Relaxed structures: MnNi

Biaxial strain was applied to MnNi in the (110) plane. Positive strain is tensile. The atoms and the rest of the lattice relaxed, so that the only stress is the imposed one.

MnNi (Pm-3m), spin-polarized, not the ground state, relaxed in r2SCAN (VASP):
{"group": "Pm-3m", "cell": {"a": 2.904}, "sites": [["Mn", "1b", 0.5, 0.5, 0.5], ["Ni", "1a", 0, 0, 0]]}

MnNi (Pm-3m), -1.2% biaxial strain in the (110) plane, spin-polarized, not the ground state, relaxed in PBE (GPAW):
{"group": "Cmmm", "cell": {"a": 4.046, "b": 4.133, "c": 2.861}, "sites": [["Mn", "2c", 0, 0.5, 0.5], ["Ni", "2a", 0, 0, 0]]}

MnNi (Pm-3m), +1.2% biaxial strain in the (110) plane, spin-polarized, not the ground state, relaxed in PBE (GPAW):
{"group": "Cmmm", "cell": {"a": 4.057, "b": 4.145, "c": 2.931}, "sites": [["Mn", "2c", 0, 0.5, 0.5], ["Ni", "2a", 0, 0, 0]]}

MnNi (Pm-3m), +2.4% biaxial strain in the (110) plane, spin-polarized, not the ground state, relaxed in PBE (GPAW):
{"group": "Cmmm", "cell": {"a": 4.018, "b": 4.194, "c": 2.966}, "sites": [["Mn", "2c", 0, 0.5, 0.5], ["Ni", "2a", 0, 0, 0]]}

MnNi (Pm-3m), +2.4% biaxial strain in the (110) plane, spin-polarized, not the ground state, relaxed in r2SCAN (VASP):
{"group": "Cmmm", "cell": {"a": 4.026, "b": 4.206, "c": 2.974}, "sites": [["Mn", "2c", 0, 0.5, 0.5], ["Ni", "2a", 0, 0, 0]]}

MnNi (Pm-3m), +2.4% biaxial strain in the (110) plane, other dimensions held, spin-polarized, not the ground state, relaxed in PBE (GPAW):
{"group": "Cmmm", "cell": {"a": 4.096, "b": 4.194, "c": 2.966}, "sites": [["Mn", "2c", 0, 0.5, 0.5], ["Ni", "2a", 0, 0, 0]]}
